Relaxed structures: Al

Superlattices of Al and Ag were built with (001) interfaces. Each has n planes of Al and then n of Ag, and n was varied. Each stands free: its atoms and lattice relaxed, so the two kinds of layer share one in-plane lattice. The two pure crystals are given unstrained, in the same structure.

Al (Fm-3m), relaxed in r2SCAN+rVV10 (VASP):
{"group": "Fm-3m", "cell": {"a": 3.985}, "sites": [["Al", "4a", 0, 0, 0]]}

Al (Fm-3m), relaxed in WC (SIESTA):
{"group": "Fm-3m", "cell": {"a": 4.009}, "sites": [["Al", "4a", 0, 0, 0]]}

AlAg (P4/mmm), 1 + 1 superlattice, relaxed in PBE (VASP):
{"group": "P4/mmm", "cell": {"a": 2.898, "c": 4.046}, "sites": [["Ag", "1a", 0, 0, 0], ["Al", "1d", 0.5, 0.5, 0.5]]}

AlAg (P4/mmm), 1 + 1 superlattice, relaxed in r2SCAN+rVV10 (VASP):
{"group": "P4/mmm", "cell": {"a": 2.86, "c": 3.983}, "sites": [["Ag", "1a", 0, 0, 0], ["Al", "1d", 0.5, 0.5, 0.5]]}

AlAg (P4/mmm), 1 + 1 superlattice, relaxed in WC (SIESTA):
{"group": "P4/mmm", "cell": {"a": 2.872, "c": 3.959}, "sites": [["Ag", "1a", 0, 0, 0], ["Al", "1d", 0.5, 0.5, 0.5]]}

AlAg (P4/nmm), 2 + 2 superlattice, relaxed in PBE (VASP):
{"group": "P4/nmm", "origin": 2, "cell": {"a": 2.871, "c": 8.25}, "sites": [["Ag", "2c", 0.25, 0.25, 0.1359], ["Al", "2c", 0.25, 0.25, 0.6233]]}

AlAg (P4/mmm), 3 + 3 superlattice, relaxed in PBE (VASP):
{"group": "P4/mmm", "cell": {"a": 2.871, "c": 12.432}, "sites": [["Ag", "1c", 0.5, 0.5, 0], ["Ag", "2g", 0, 0, 0.1757], ["Al", "1b", 0, 0, 0.5], ["Al", "2h", 0.5, 0.5, 0.3331]]}
